Relaxed structures: HfVSe2Te2

Sheets with different numbers of (100) layers were taken from layered HfVSe2Te2, stacked as in the bulk. Indices refer to the conventional cell of the ordered crystal (Pm). On the hexagonal axes of the simpler crystal in which V and Hf aren't told apart, (100) is of the type {0001}. Each sheet stands free in vacuum, and its atoms and in-plane lattice relaxed.

A sheet of HfVSe2Te2 (Pm), 1 layer, spin-polarized, relaxed in PBE+D3(BJ) (VASP):
6
Lattice="3.648 0 0 0 6.2693 0 0 0 16.4316" pbc="T T F"
Te 1.824 1.072 6.49
Te 0 4.123 6.554
V 1.824 3.115 8.356
Hf 0 0.01 8.469
Se 0 2.209 9.845
Se 1.824 5.144 9.937

A sheet of HfVSe2Te2 (Pm), 2 layers, spin-polarized, relaxed in PBE+D3(BJ) (VASP):
12
Lattice="3.6398 0 0 0 6.275 0 0 0 22.7185" pbc="T T F"
Te 1.82 1.089 6.468
Te 0 4.117 6.537
Hf 0 0.007 8.422
V 1.82 3.129 8.357
Se 0 2.203 9.82
Se 1.82 5.159 9.912
Te 1.82 1.105 12.805
Te 0 4.156 12.872
V 1.82 3.141 14.653
Hf 0 0.039 14.778
Se 0 2.239 16.156
Se 1.82 5.171 16.245
